Relaxed structures: Rh7Pt

In Rh7Pt, a fraction x of the Pt atoms was replaced by Ni. Every composition used one cell of 24 atoms with 3 of these sites, and the atoms and the lattice relaxed.

Rh7Pt (Immm), relaxed in r2SCAN:
{"group": "Immm", "cell": {"a": 5.397, "b": 5.401, "c": 7.634}, "sites": [["Pt", "2c", 0, 0, 0.5], ["Rh", "2a", 0, 0, 0], ["Rh", "2b", 0, 0.5, 0.5], ["Rh", "2d", 0, 0.5, 0], ["Rh", "8k", 0.25, 0.25, 0.25]]}

Rh7Pt (Immm), relaxed in PBEsol:
{"group": "Immm", "cell": {"a": 5.368, "b": 5.372, "c": 7.594}, "sites": [["Pt", "2c", 0, 0, 0.5], ["Rh", "2a", 0, 0, 0], ["Rh", "2b", 0, 0.5, 0.5], ["Rh", "2d", 0, 0.5, 0], ["Rh", "8k", 0.25, 0.25, 0.25]]}

Rh21NiPt2 (Immm), spin-polarized, relaxed in PBEsol:
{"group": "Immm", "cell": {"a": 5.351, "b": 7.557, "c": 16.048}, "sites": [["Ni", "2a", 0, 0, 0], ["Pt", "4i", 0, 0, 0.3336], ["Rh", "2b", 0, 0.5, 0.5], ["Rh", "2c", 0, 0, 0.5], ["Rh", "2d", 0, 0.5, 0], ["Rh", "4i", 0, 0, 0.1644], ["Rh", "4j", 0, 0.5, 0.1666], ["Rh", "4j", 0, 0.5, 0.3338], ["Rh", "8k", 0.25, 0.25, 0.25], ["Rh", "16o", 0.2476, 0.2469, 0.0821]]}

Rh21Ni2Pt (Immm), spin-polarized, relaxed in PBEsol:
{"group": "Immm", "cell": {"a": 5.333, "b": 7.525, "c": 15.983}, "sites": [["Ni", "4i", 0, 0, 0.167], ["Pt", "2c", 0, 0, 0.5], ["Rh", "2a", 0, 0, 0], ["Rh", "2b", 0, 0.5, 0.5], ["Rh", "2d", 0, 0.5, 0], ["Rh", "4i", 0, 0, 0.3312], ["Rh", "4j", 0, 0.5, 0.1671], ["Rh", "4j", 0, 0.5, 0.3333], ["Rh", "8k", 0.25, 0.25, 0.25], ["Rh", "16o", 0.2477, 0.2471, 0.0845]]}

Rh7Ni (Immm), spin-polarized, relaxed in r2SCAN:
{"group": "Immm", "cell": {"a": 5.338, "b": 5.345, "c": 7.546}, "sites": [["Ni", "2c", 0, 0, 0.5], ["Rh", "2a", 0, 0, 0], ["Rh", "2b", 0, 0.5, 0.5], ["Rh", "2d", 0, 0.5, 0], ["Rh", "8k", 0.25, 0.25, 0.25]]}

Rh7Ni (Immm), spin-polarized, relaxed in PBEsol:
{"group": "Immm", "cell": {"a": 5.307, "b": 5.312, "c": 7.501}, "sites": [["Ni", "2c", 0, 0, 0.5], ["Rh", "2a", 0, 0, 0], ["Rh", "2b", 0, 0.5, 0.5], ["Rh", "2d", 0, 0.5, 0], ["Rh", "8k", 0.25, 0.25, 0.25]]}
